Computed properties of Cu6S3SeTe2 (P3m1)

This crystal was derived from Zn6S3SeTe2 (P3m1; itself made from ZnS by substitution) by replacing Zn by Cu.

How was it computed?
VASP relaxed the cell in PBE, with PBE PAW potentials (S, Cu, Se, Te), a 500 eV cutoff, Gaussian smearing of 0.1 eV. A copy was also relaxed with the machine-learned potential PET-OMat-S.

Computing times, on virtual CPUs of a shared server
Method | k-points | One run
PBE (VASP) | 9×9×2 | 4.3 min on 2 CPUs
PET-OMat-S | n/a | under 1 s on 1 CPU
One run is the wall time to compute the 12-atom cell from scratch, at fixed geometry with those k-points, plus any analysis of its bands, orbitals and charges, which differs between methods.

The density of states is a broadened average over interpolated bands, and can be 20% or more from the value at the Fermi level itself. The formation energy's elemental references include the S8 molecule.

Where are the atoms?
The crystal is trigonal (P3m1). Its primitive cell in POSCAR format:
Cu6S3SeTe2
1.0
3.7955 0 0
-1.8977 -3.287 0
0 0 -19.7568
S Cu Se Te
3 6 1 2
Direct
0.3333 0.6667 0.0195
0.3333 0.6667 0.719
0.6667 0.3333 0.869
0.3333 0.6667 0.1308
0 0 0.6887
0 0 0.3259
0.3333 0.6667 0.8342
0.6667 0.3333 0.5217
0.6667 0.3333 0.985
0 0 0.5662
0 0 0.1983
0.6667 0.3333 0.3918

What does the calculation predict?
Property | Method and value
Formation energy (eV/atom) | PBE gives −0.102, PET-OMat-S gives −0.116
Volume per atom (Å³) | PBE gives 20.54, PET-OMat-S gives 20.35
Bulk modulus (GPa) | PET-OMat-S gives 70
Density of states within 0.4 eV of E_F (states/eV per atom) | PBE gives 0.76

It has no band gap in PBE, and the states at the Fermi level are mainly Cu d and S p.

What is known of its stability?
At 0 K, PET-OMat-S finds no imaginary vibration in a supercell of 48 atoms.